Crystal record: Ta2Nb2CN3 (Pmm2)

The starting structure is that of TaN (P-6m2), with 1/2 of the Ta replaced by Nb and 1/4 of the N replaced by C in one ordered arrangement.

How was it computed?
Structure relaxed by r2SCAN in our DFT code. Relaxed separately: PBEsol (our DFT code).

Computing times, on virtual CPUs of a shared AMD EPYC server
Method | k-points | One run
r2SCAN (our DFT code) | 14×14×4 | 2.8 min on 1 CPU
PBEsol (our DFT code) | 14×14×4 | 97 s on 1 CPU
MGGAC (VASP) | 14×14×4 | not given
SCAN (VASP) | 14×14×4 | not given
HSE06 (our DFT code) | 11×11×3 | 78 s on 4 CPUs
One run is the wall time to compute the 8-atom cell from scratch, at fixed geometry with those k-points, plus any analysis of its bands, orbitals and charges, which differs between methods.

The formation energy's elemental references include diamond-cubic C. The resistivity is only the part that phonons cause in a perfect, ordered crystal, by the Boltzmann equation with harmonic phonons and no thermal expansion. In tests, half of 74 compounds measured 1.1 to 2 times r2SCAN's value, or 1.2 to 2.1 times PBEsol's, in part from their defects. A quarter measured more, carbides often several times as much, and a few about a third less than was computed. Spin-orbit coupling is left out, and can matter with Ta: in tests with Ta, W, Re, Ir and Pt, leaving it out put the resistivity 4 to 36% low. The mean over directions is the inverse of the mean conductivity, and is near a polycrystal's value.

What does the calculation predict?
Property | r2SCAN | PBEsol
Formation energy (eV/atom) | −1.090 | −1.083
Volume per atom (Å³) | 10.97 | 10.78
Resistivity from phonons at 300 K (mean over directions), in μΩ cm | 38.4 | 30.4
Bulk modulus (GPa) | n/a | 335

It has no band gap in r2SCAN, and the states at the Fermi level are mainly Ta d and Nb d. It has none in HSE06 either.

What is known of its stability?
At 0 K, r2SCAN finds no imaginary vibration in a supercell of 320 atoms.

Where are the atoms?
data_Ta2Nb2CN3
_symmetry_space_group_name_H-M 'Pmm2'
_symmetry_Int_Tables_number 25
_cell_length_a 2.871
_cell_length_b 2.974
_cell_length_c 10.278
_cell_angle_alpha 90
_cell_angle_beta 90
_cell_angle_gamma 90
loop_
_atom_site_label
_atom_site_fract_x
_atom_site_fract_y
_atom_site_fract_z
C1 0 0.5 0.5848
N1 0 0.5 0.0829
N2 0 0 0.3317
N3 0 0 0.8341
Nb1 0.5 0 0.0005
Nb2 0.5 0.5 0.2486
Ta1 0.5 0 0.5006
Ta2 0.5 0.5 0.7501